Relaxed structures: Zr10Al6O

Biaxial strain was applied to Zr10Al6O in the (11-20) plane. Positive strain is tensile. Indices refer to the conventional cell of the ordered crystal (P-31m). The atoms and the rest of the lattice relaxed, so that the only stress is the imposed one.

Zr10Al6O (P-31m), -1.2% biaxial strain in the (11-20) plane, relaxed in PBE (VASP):
{"group": "C2/m", "cell": {"a": 8.384, "b": 14.216, "c": 5.448, "beta": 90.12}, "sites": [["Al", "4i", 0.1058, 0.5, 0.7554], ["Al", "8j", 0.2004, 0.199, 0.7528], ["O", "2c", 0, 0, 0.5], ["Zr", "4g", 0, 0.3328, 0], ["Zr", "4h", 0, 0.3335, 0.5], ["Zr", "4i", 0.2338, 0, 0.7467], ["Zr", "8j", 0.1143, 0.1162, 0.2501]]}

Zr10Al6O (P-31m), -2.4% biaxial strain in the (11-20) plane, relaxed in PBE (VASP):
{"group": "C2/m", "cell": {"a": 8.46, "b": 14.044, "c": 5.382, "beta": 90.2}, "sites": [["Al", "4i", 0.109, 0.5, 0.755], ["Al", "8j", 0.2021, 0.1997, 0.7525], ["O", "2c", 0, 0, 0.5], ["Zr", "4g", 0, 0.3329, 0], ["Zr", "4h", 0, 0.3334, 0.5], ["Zr", "4i", 0.2346, 0, 0.7464], ["Zr", "8j", 0.1124, 0.1163, 0.2491]]}

Zr10Al6O (P-31m), -3.6% biaxial strain in the (11-20) plane, relaxed in PBE (VASP):
{"group": "C2/m", "cell": {"a": 8.541, "b": 13.871, "c": 5.316, "beta": 90.32}, "sites": [["Al", "4i", 0.1132, 0.5, 0.7545], ["Al", "8j", 0.2039, 0.2008, 0.7522], ["O", "2c", 0, 0, 0.5], ["Zr", "4g", 0, 0.3335, 0], ["Zr", "4h", 0, 0.3337, 0.5], ["Zr", "4i", 0.2348, 0, 0.7458], ["Zr", "8j", 0.1101, 0.1166, 0.2481]]}

Zr10Al6O (P-31m), -3.6% biaxial strain in the (11-20) plane, other dimensions held, relaxed in PBE (VASP):
{"group": "C2/m", "cell": {"a": 8.307, "b": 13.871, "c": 5.316, "beta": 90.0}, "sites": [["Al", "4i", 0.1072, 0.5, 0.2424], ["Al", "8j", 0.2019, 0.1999, 0.2501], ["O", "2c", 0, 0, 0.5], ["Zr", "4g", 0, 0.3323, 0], ["Zr", "4h", 0, 0.3341, 0.5], ["Zr", "4i", 0.235, 0, 0.2542], ["Zr", "8j", 0.1132, 0.1165, 0.7526]]}
